Relaxed structures: AlCl3

In a sheet of AlCl3, one Al atom in 8 was replaced by Zn, Sn or Pb. All runs used one cell of 32 atoms, in which the atoms and the in-plane lattice relaxed.

A sheet of AlCl3, relaxed in r2SCAN (our DFT code):
32
Lattice="11.9239 0 0 -5.9619 10.3264 0 0 0 15.6793" pbc="T T F"
Cl 1.907 0.138 6.513
Cl 7.869 0.138 6.513
Cl 4.888 1.583 6.513
Cl 10.85 1.583 6.513
Cl 2.147 3.442 6.513
Cl 8.109 3.442 6.513
Cl -1.074 5.302 6.513
Cl 4.888 5.302 6.513
Cl 1.907 6.746 6.513
Cl 7.869 6.746 6.513
Cl -0.834 8.605 6.513
Cl 5.128 8.605 6.513
Al 0 0 7.84
Al 5.962 0 7.84
Al 2.981 1.721 7.84
Al 8.943 1.721 7.84
Al -2.981 5.163 7.84
Al 2.981 5.163 7.84
Al 0 6.884 7.84
Al 5.962 6.884 7.84
Cl 4.055 0.138 9.166
Cl 10.016 0.138 9.166
Cl 1.074 1.583 9.166
Cl 7.035 1.583 9.166
Cl 3.815 3.442 9.166
Cl 9.777 3.442 9.166
Cl 1.074 5.302 9.166
Cl 7.035 5.302 9.166
Cl -1.907 6.746 9.166
Cl 4.055 6.746 9.166
Cl 0.834 8.605 9.166
Cl 6.796 8.605 9.166

A sheet of AlCl3, relaxed in PBEsol (our DFT code):
32
Lattice="11.8644 0 0 -5.9322 10.2749 0 0 0 15.6793" pbc="T T F"
Cl 1.9 0.134 6.511
Cl 7.832 0.134 6.511
Cl 4.866 1.579 6.511
Cl 10.798 1.579 6.511
Cl 2.132 3.425 6.511
Cl 8.064 3.425 6.511
Cl -1.066 5.271 6.511
Cl 4.866 5.271 6.511
Cl 1.9 6.716 6.511
Cl 7.832 6.716 6.511
Cl -0.834 8.562 6.511
Cl 5.098 8.562 6.511
Al 0 0 7.84
Al 5.932 0 7.84
Al 2.966 1.712 7.84
Al 8.898 1.712 7.84
Al -2.966 5.137 7.84
Al 2.966 5.137 7.84
Al 0 6.85 7.84
Al 5.932 6.85 7.84
Cl 4.032 0.134 9.169
Cl 9.964 0.134 9.169
Cl 1.066 1.579 9.169
Cl 6.998 1.579 9.169
Cl 3.8 3.425 9.169
Cl 9.732 3.425 9.169
Cl 1.066 5.271 9.169
Cl 6.998 5.271 9.169
Cl -1.9 6.716 9.169
Cl 4.032 6.716 9.169
Cl 0.834 8.562 9.169
Cl 6.766 8.562 9.169

A sheet of AlCl3, relaxed in r2SCAN+rVV10 (our DFT code):
32
Lattice="11.8571 0 0 -5.9286 10.2686 0 0 0 15.6793" pbc="T T F"
Cl 1.903 0.127 6.513
Cl 7.832 0.127 6.513
Cl 4.867 1.585 6.513
Cl 10.796 1.585 6.513
Cl 2.123 3.423 6.513
Cl 8.051 3.423 6.513
Cl -1.061 5.261 6.513
Cl 4.867 5.261 6.513
Cl 1.903 6.719 6.513
Cl 7.832 6.719 6.513
Cl -0.842 8.557 6.513
Cl 5.087 8.557 6.513
Al 0 0 7.84
Al 5.929 0 7.84
Al 2.964 1.711 7.84
Al 8.893 1.711 7.84
Al -2.964 5.134 7.84
Al 2.964 5.134 7.84
Al 0 6.846 7.84
Al 5.929 6.846 7.84
Cl 4.026 0.127 9.166
Cl 9.954 0.127 9.166
Cl 1.061 1.585 9.166
Cl 6.99 1.585 9.166
Cl 3.806 3.423 9.166
Cl 9.734 3.423 9.166
Cl 1.061 5.261 9.166
Cl 6.99 5.261 9.166
Cl -1.903 6.719 9.166
Cl 4.026 6.719 9.166
Cl 0.842 8.557 9.166
Cl 6.77 8.557 9.166

A sheet of AlCl3, relaxed in HISS (our DFT code):
32
Lattice="11.8907 0 0 -5.9454 10.2977 0 0 0 15.6793" pbc="T T F"
Cl 1.897 0.147 6.524
Cl 7.842 0.147 6.524
Cl 4.869 1.569 6.524
Cl 10.815 1.569 6.524
Cl 2.152 3.433 6.524
Cl 8.097 3.433 6.524
Cl -1.076 5.296 6.524
Cl 4.869 5.296 6.524
Cl 1.897 6.718 6.524
Cl 7.842 6.718 6.524
Cl -0.821 8.581 6.524
Cl 5.124 8.581 6.524
Al 0 0 7.84
Al 5.945 0 7.84
Al 2.973 1.716 7.84
Al 8.918 1.716 7.84
Al -2.973 5.149 7.84
Al 2.973 5.149 7.84
Al 0 6.865 7.84
Al 5.945 6.865 7.84
Cl 4.049 0.147 9.155
Cl 9.994 0.147 9.155
Cl 1.076 1.569 9.155
Cl 7.021 1.569 9.155
Cl 3.794 3.433 9.155
Cl 9.739 3.433 9.155
Cl 1.076 5.296 9.155
Cl 7.021 5.296 9.155
Cl -1.897 6.718 9.155
Cl 4.049 6.718 9.155
Cl 0.821 8.581 9.155
Cl 6.766 8.581 9.155

A sheet of AlCl3, relaxed in HSE06 (VASP):
32
Lattice="11.9268 0 0 -5.9634 10.3289 0 0 0 15.6793" pbc="T T F"
Cl 1.902 0.149 6.516
Cl 7.865 0.149 6.516
Cl 4.884 1.573 6.516
Cl 10.847 1.573 6.516
Cl 2.16 3.443 6.516
Cl 8.123 3.443 6.516
Cl -1.08 5.313 6.516
Cl 4.884 5.313 6.516
Cl 1.902 6.737 6.516
Cl 7.865 6.737 6.516
Cl -0.822 8.607 6.516
Cl 5.141 8.607 6.516
Al 0 0 7.84
Al 5.963 0 7.84
Al 2.982 1.721 7.84
Al 8.945 1.721 7.84
Al -2.982 5.164 7.84
Al 2.982 5.164 7.84
Al 0 6.886 7.84
Al 5.963 6.886 7.84
Cl 4.061 0.149 9.164
Cl 10.025 0.149 9.164
Cl 1.08 1.573 9.164
Cl 7.043 1.573 9.164
Cl 3.804 3.443 9.164
Cl 9.767 3.443 9.164
Cl 1.08 5.313 9.164
Cl 7.043 5.313 9.164
Cl -1.902 6.737 9.164
Cl 4.062 6.737 9.164
Cl 0.822 8.607 9.164
Cl 6.785 8.607 9.164

Zn substituting for Al in a sheet of AlCl3, 1 in 8, spin-polarized, relaxed in r2SCAN (our DFT code):
32
Lattice="11.9694 0 0 -5.9847 10.3658 0 0 0 15.6793" pbc="T T F"
Cl 7.877 0.141 6.514
Cl 1.995 0.179 6.48
Cl 4.92 1.596 6.519
Cl 10.817 1.638 6.48
Cl 2.168 3.474 6.514
Cl 8.127 3.463 6.519
Cl -1.073 5.323 6.514
Cl 4.907 5.307 6.519
Cl 1.911 6.775 6.514
Cl 7.909 6.752 6.514
Cl 5.142 8.549 6.48
Cl -0.838 8.633 6.514
Zn 0 0 7.84
Al 2.99 1.726 7.84
Al 8.979 1.726 7.84
Al -2.983 5.188 7.84
Al 2.983 5.188 7.84
Al 0 6.911 7.84
Al 5.985 6.913 7.84
Al 0 10.355 7.84
Cl 4.092 0.141 9.165
Cl 9.974 0.179 9.199
Cl 1.153 1.638 9.199
Cl 7.049 1.596 9.161
Cl 3.842 3.463 9.161
Cl 9.802 3.474 9.165
Cl 1.073 5.323 9.165
Cl 7.062 5.307 9.161
Cl -1.911 6.775 9.165
Cl 4.06 6.752 9.165
Cl 6.827 8.549 9.199
Cl 0.838 8.633 9.165

Zn substituting for Al in a sheet of AlCl3, 1 in 8, spin-polarized, relaxed in PBEsol (our DFT code):
32
Lattice="11.8995 0 0 -5.9498 10.3053 0 0 0 15.6793" pbc="T T F"
Cl 7.834 0.136 6.51
Cl 1.981 0.17 6.481
Cl 4.892 1.589 6.516
Cl 10.762 1.631 6.481
Cl 8.077 3.442 6.516
Cl 2.151 3.453 6.51
Cl -1.062 5.286 6.512
Cl 4.88 5.274 6.516
Cl 1.903 6.742 6.512
Cl 7.865 6.716 6.51
Cl 5.107 8.505 6.481
Cl -0.841 8.582 6.512
Zn 0 0 7.84
Al 2.97 1.714 7.84
Al 8.93 1.714 7.84
Al -2.965 5.158 7.84
Al 2.965 5.158 7.84
Al 0 6.87 7.84
Al 5.95 6.876 7.84
Al 0 10.294 7.84
Cl 4.065 0.136 9.169
Cl 9.918 0.17 9.199
Cl 1.138 1.631 9.199
Cl 7.008 1.589 9.163
Cl 3.822 3.442 9.163
Cl 9.749 3.453 9.169
Cl 1.062 5.286 9.167
Cl 7.019 5.274 9.163
Cl -1.903 6.742 9.167
Cl 4.035 6.716 9.169
Cl 6.793 8.505 9.199
Cl 0.841 8.582 9.167

Zn substituting for Al in a sheet of AlCl3, 1 in 8, spin-polarized, relaxed in r2SCAN+rVV10 (our DFT code):
32
Lattice="11.8939 0 0 -5.947 10.3005 0 0 0 15.6793" pbc="T T F"
Cl 7.836 0.128 6.514
Cl 1.987 0.162 6.48
Cl 4.894 1.597 6.519
Cl 10.761 1.64 6.48
Cl 2.14 3.45 6.514
Cl 8.064 3.44 6.519
Cl -1.06 5.278 6.514
Cl 4.883 5.263 6.519
Cl 1.906 6.744 6.514
Cl 7.865 6.723 6.514
Cl 5.094 8.499 6.48
Cl -0.846 8.579 6.514
Zn 0 0 7.84
Al 2.967 1.713 7.84
Al 8.927 1.713 7.84
Al -2.965 5.155 7.84
Al 2.965 5.155 7.84
Al 0 6.867 7.84
Al 5.947 6.874 7.84
Al 0 10.291 7.84
Cl 4.058 0.128 9.165
Cl 9.907 0.162 9.2
Cl 1.133 1.64 9.2
Cl 6.999 1.597 9.16
Cl 3.83 3.44 9.16
Cl 9.754 3.45 9.165
Cl 1.06 5.278 9.165
Cl 7.011 5.263 9.16
Cl -1.906 6.744 9.165
Cl 4.029 6.723 9.165
Cl 6.8 8.499 9.2
Cl 0.846 8.579 9.165

Sn substituting for Al in a sheet of AlCl3, 1 in 8, spin-polarized, relaxed in r2SCAN (our DFT code):
32
Lattice="12.1314 0 0 -6.0657 10.5061 0 0 0 15.6793" pbc="T T F"
Cl 2.156 0.255 6.409
Cl 10.832 1.74 6.409
Cl 5.209 8.511 6.409
Cl 7.97 0.165 6.531
Cl 5.039 1.638 6.52
Cl 2.224 3.521 6.531
Cl 8.193 3.545 6.52
Cl 4.965 5.323 6.52
Cl -1.106 5.418 6.518
Cl 1.926 6.84 6.518
Cl 8.003 6.819 6.531
Cl -0.821 8.755 6.518
Sn 0 0 7.84
Al 3.134 1.81 7.84
Al 8.997 1.81 7.84
Al -3.031 5.254 7.84
Al 3.031 5.254 7.84
Al 6.066 6.887 7.84
Al 0 7.004 7.84
Al 0 10.504 7.84
Cl 4.162 0.165 9.148
Cl 9.907 3.521 9.148
Cl 4.128 6.819 9.148
Cl 7.092 1.638 9.159
Cl 3.938 3.545 9.159
Cl 7.166 5.323 9.159
Cl 1.106 5.418 9.161
Cl -1.926 6.84 9.161
Cl 0.821 8.755 9.161
Cl 9.975 0.255 9.27
Cl 1.299 1.74 9.27
Cl 6.923 8.511 9.27

Sn substituting for Al in a sheet of AlCl3, 1 in 8, spin-polarized, relaxed in PBEsol (our DFT code):
32
Lattice="12.074 0 0 -6.037 10.4564 0 0 0 15.6793" pbc="T T F"
Cl 2.153 0.253 6.408
Cl 10.779 1.738 6.408
Cl 5.18 8.466 6.408
Cl 7.934 0.164 6.528
Cl 5.019 1.633 6.517
Cl 2.212 3.504 6.528
Cl 8.15 3.53 6.517
Cl 4.942 5.293 6.517
Cl -1.099 5.39 6.516
Cl 1.919 6.81 6.516
Cl 7.965 6.789 6.528
Cl -0.82 8.713 6.516
Sn 0 0 7.84
Al 3.121 1.802 7.84
Al 8.953 1.802 7.84
Al -3.016 5.23 7.84
Al 3.016 5.23 7.84
Al 6.037 6.853 7.84
Al 0 6.971 7.84
Al 0 10.453 7.84
Cl 4.14 0.164 9.151
Cl 7.055 1.633 9.162
Cl 3.924 3.53 9.162
Cl 9.862 3.504 9.151
Cl 7.132 5.293 9.162
Cl 1.099 5.39 9.163
Cl -1.919 6.81 9.163
Cl 4.109 6.789 9.151
Cl 0.82 8.713 9.163
Cl 9.921 0.253 9.272
Cl 1.295 1.738 9.272
Cl 6.894 8.466 9.272

Sn substituting for Al in a sheet of AlCl3, 1 in 8, spin-polarized, relaxed in r2SCAN+rVV10 (our DFT code):
32
Lattice="12.0561 0 0 -6.028 10.4409 0 0 0 15.6793" pbc="T T F"
Cl 2.149 0.237 6.408
Cl 10.777 1.742 6.408
Cl 5.159 8.462 6.408
Cl 7.93 0.153 6.531
Cl 5.014 1.638 6.52
Cl 2.195 3.497 6.531
Cl 8.131 3.523 6.52
Cl 4.94 5.28 6.52
Cl -1.093 5.374 6.518
Cl 1.921 6.808 6.518
Cl 7.959 6.791 6.531
Cl -0.828 8.7 6.518
Sn 0 0 7.84
Al 3.112 1.797 7.84
Al 8.944 1.797 7.84
Al -3.012 5.222 7.84
Al 3.012 5.222 7.84
Al 6.028 6.848 7.84
Al 0 6.961 7.84
Al 0 10.438 7.84
Cl 4.126 0.153 9.148
Cl 9.861 3.497 9.148
Cl 4.097 6.791 9.148
Cl 7.043 1.638 9.159
Cl 3.925 3.523 9.159
Cl 7.116 5.28 9.159
Cl 1.093 5.374 9.161
Cl -1.921 6.808 9.161
Cl 0.828 8.7 9.161
Cl 9.908 0.237 9.271
Cl 1.28 1.742 9.271
Cl 6.897 8.462 9.271

Sn substituting for Al in a sheet of AlCl3, 1 in 8, spin-polarized, relaxed in HISS (our DFT code):
32
Lattice="12.1011 0 0 -6.0505 10.4798 0 0 0 15.6793" pbc="T T F"
Cl 2.141 0.267 6.423
Cl 10.799 1.72 6.423
Cl 5.212 8.492 6.423
Cl 7.943 0.175 6.542
Cl 5.021 1.625 6.531
Cl 2.231 3.513 6.542
Cl 8.183 3.536 6.531
Cl 4.947 5.319 6.531
Cl -1.108 5.414 6.529
Cl 1.916 6.813 6.529
Cl 7.978 6.791 6.542
Cl -0.807 8.733 6.529
Sn 0 0 7.84
Al 3.129 1.806 7.84
Al 8.972 1.806 7.84
Al -3.023 5.241 7.84
Al 3.023 5.241 7.84
Al 6.051 6.867 7.84
Al 0 6.987 7.84
Al 0 10.477 7.84
Cl 4.158 0.175 9.138
Cl 7.08 1.625 9.149
Cl 3.918 3.536 9.149
Cl 9.87 3.513 9.138
Cl 7.154 5.319 9.149
Cl 4.123 6.791 9.138
Cl 1.108 5.414 9.15
Cl -1.916 6.813 9.15
Cl 0.807 8.733 9.15
Cl 9.96 0.267 9.256
Cl 1.302 1.72 9.256
Cl 6.889 8.492 9.256

Sn substituting for Al in a sheet of AlCl3, 1 in 8, spin-polarized, relaxed in HSE06 (VASP):
32
Lattice="12.1363 0 0 -6.0681 10.5103 0 0 0 15.6793" pbc="T T F"
Cl 2.15 0.272 6.411
Cl 10.826 1.726 6.411
Cl 5.228 8.512 6.411
Cl 7.966 0.176 6.535
Cl 5.036 1.629 6.523
Cl 2.237 3.524 6.535
Cl 8.207 3.547 6.523
Cl 4.961 5.334 6.523
Cl -1.112 5.431 6.521
Cl 1.921 6.832 6.521
Cl 8.001 6.811 6.535
Cl -0.809 8.758 6.521
Sn 0 0 7.84
Al 3.138 1.812 7.84
Al 8.998 1.812 7.84
Al -3.032 5.256 7.84
Al 3.032 5.256 7.84
Al 6.068 6.886 7.84
Al 0 7.007 7.84
Al 0 10.508 7.84
Cl 4.171 0.176 9.145
Cl 9.899 3.524 9.145
Cl 4.135 6.811 9.145
Cl 7.1 1.629 9.157
Cl 3.929 3.547 9.157
Cl 7.175 5.334 9.157
Cl 1.112 5.431 9.159
Cl -1.921 6.832 9.159
Cl 0.809 8.758 9.159
Cl 9.986 0.272 9.268
Cl 1.31 1.726 9.268
Cl 6.908 8.512 9.268

Pb substituting for Al in a sheet of AlCl3, 1 in 8, spin-polarized, relaxed in r2SCAN (our DFT code):
32
Lattice="12.1978 0 0 -6.0989 10.5636 0 0 0 15.6793" pbc="T T F"
Cl 2.233 0.295 6.382
Cl 10.826 1.786 6.382
Cl 5.238 8.482 6.382
Cl 8 0.173 6.537
Cl 5.085 1.655 6.522
Cl 2.249 3.549 6.537
Cl 8.222 3.576 6.522
Cl 4.99 5.332 6.522
Cl -1.114 5.455 6.519
Cl 8.048 6.841 6.537
Cl 1.932 6.871 6.519
Cl -0.817 8.801 6.519
Pb 0 0 7.84
Al 3.179 1.835 7.84
Al 9.019 1.835 7.84
Al -3.045 5.284 7.84
Al 3.045 5.284 7.84
Al 6.099 6.893 7.84
Al 0 7.042 7.84
Al 0 10.558 7.84
Cl 4.198 0.173 9.142
Cl 9.949 3.549 9.142
Cl 4.15 6.841 9.142
Cl 7.113 1.655 9.158
Cl 3.976 3.576 9.158
Cl 7.208 5.332 9.158
Cl 1.114 5.455 9.16
Cl -1.932 6.871 9.16
Cl 0.817 8.801 9.16
Cl 9.965 0.295 9.297
Cl 1.372 1.786 9.297
Cl 6.96 8.482 9.297

Pb substituting for Al in a sheet of AlCl3, 1 in 8, spin-polarized, relaxed in PBEsol (our DFT code):
32
Lattice="12.1388 0 0 -6.0694 10.5125 0 0 0 15.6793" pbc="T T F"
Cl 2.228 0.293 6.383
Cl 10.771 1.783 6.383
Cl 5.209 8.436 6.383
Cl 7.962 0.172 6.532
Cl 5.065 1.648 6.519
Cl 2.237 3.531 6.532
Cl 8.179 3.562 6.519
Cl 4.965 5.302 6.519
Cl -1.107 5.426 6.517
Cl 1.924 6.841 6.517
Cl 8.009 6.809 6.532
Cl -0.817 8.758 6.517
Pb 0 0 7.84
Al 3.164 1.827 7.84
Al 8.975 1.827 7.84
Al -3.029 5.259 7.84
Al 3.029 5.259 7.84
Al 6.069 6.859 7.84
Al 0 7.008 7.84
Al 0 10.506 7.84
Cl 4.177 0.172 9.147
Cl 9.902 3.531 9.147
Cl 4.13 6.809 9.147
Cl 7.074 1.648 9.161
Cl 3.96 3.562 9.161
Cl 7.174 5.302 9.161
Cl 1.107 5.426 9.162
Cl -1.924 6.841 9.162
Cl 0.817 8.758 9.162
Cl 9.91 0.293 9.297
Cl 1.368 1.783 9.297
Cl 6.93 8.436 9.297

Pb substituting for Al in a sheet of AlCl3, 1 in 8, spin-polarized, relaxed in r2SCAN+rVV10 (our DFT code):
32
Lattice="12.1193 0 0 -6.0596 10.4956 0 0 0 15.6793" pbc="T T F"
Cl 2.223 0.276 6.381
Cl 10.769 1.787 6.381
Cl 5.187 8.433 6.381
Cl 7.959 0.16 6.537
Cl 5.058 1.654 6.522
Cl 2.218 3.523 6.537
Cl 8.158 3.554 6.522
Cl 4.963 5.288 6.522
Cl -1.101 5.409 6.519
Cl 1.926 6.837 6.519
Cl 8.002 6.813 6.537
Cl -0.825 8.745 6.519
Pb 0 0 7.84
Al 3.155 1.821 7.84
Al 8.965 1.821 7.84
Al -3.025 5.251 7.84
Al 3.025 5.251 7.84
Al 6.06 6.853 7.84
Al 0 6.997 7.84
Al 0 10.49 7.84
Cl 4.16 0.16 9.142
Cl 9.901 3.523 9.142
Cl 4.118 6.813 9.142
Cl 7.061 1.654 9.157
Cl 3.962 3.554 9.157
Cl 7.156 5.288 9.157
Cl 1.101 5.409 9.16
Cl -1.926 6.837 9.16
Cl 0.825 8.745 9.16
Cl 9.896 0.276 9.298
Cl 1.35 1.787 9.298
Cl 6.933 8.433 9.298

Pb substituting for Al in a sheet of AlCl3, 1 in 8, spin-polarized, relaxed in HISS (our DFT code):
32
Lattice="12.1607 0 0 -6.0803 10.5315 0 0 0 15.6793" pbc="T T F"
Cl 2.209 0.303 6.4
Cl 10.794 1.762 6.4
Cl 5.238 8.467 6.4
Cl 7.97 0.183 6.547
Cl 5.063 1.641 6.533
Cl 2.254 3.538 6.547
Cl 8.208 3.565 6.533
Cl 4.97 5.326 6.533
Cl -1.117 5.448 6.531
Cl 1.921 6.84 6.531
Cl 8.017 6.81 6.547
Cl -0.804 8.775 6.531
Pb 0 0 7.84
Al 3.17 1.83 7.84
Al 8.991 1.83 7.84
Al -3.036 5.268 7.84
Al 3.036 5.268 7.84
Al 6.08 6.871 7.84
Al 0 7.021 7.84
Al 0 10.527 7.84
Cl 4.191 0.183 9.132
Cl 7.097 1.641 9.147
Cl 9.907 3.538 9.132
Cl 3.953 3.565 9.147
Cl 7.191 5.326 9.147
Cl 1.117 5.448 9.149
Cl -1.921 6.84 9.149
Cl 4.144 6.81 9.132
Cl 0.804 8.775 9.149
Cl 9.952 0.303 9.279
Cl 1.367 1.762 9.279
Cl 6.923 8.467 9.279

Pb substituting for Al in a sheet of AlCl3, 1 in 8, spin-polarized, relaxed in HSE06 (VASP):
32
Lattice="12.1995 0 0 -6.0998 10.5651 0 0 0 15.6793" pbc="T T F"
Cl 2.221 0.31 6.387
Cl 10.821 1.769 6.387
Cl 5.257 8.487 6.387
Cl 7.994 0.183 6.54
Cl 5.08 1.646 6.524
Cl 2.262 3.551 6.54
Cl 8.234 3.577 6.524
Cl 4.985 5.342 6.524
Cl -1.12 5.466 6.522
Cl 8.044 6.831 6.54
Cl 1.926 6.862 6.522
Cl -0.806 8.802 6.522
Pb 0 0 7.84
Al 3.182 1.837 7.84
Al 9.018 1.837 7.84
Al -3.045 5.285 7.84
Al 3.045 5.285 7.84
Al 6.1 6.891 7.84
Al 0 7.043 7.84
Al 0 10.56 7.84
Cl 4.206 0.183 9.14
Cl 9.938 3.551 9.14
Cl 4.156 6.831 9.14
Cl 7.119 1.646 9.155
Cl 3.965 3.577 9.155
Cl 7.215 5.342 9.155
Cl 1.12 5.466 9.157
Cl -1.926 6.862 9.157
Cl 0.806 8.802 9.157
Cl 9.978 0.31 9.292
Cl 1.379 1.769 9.292
Cl 6.942 8.487 9.292
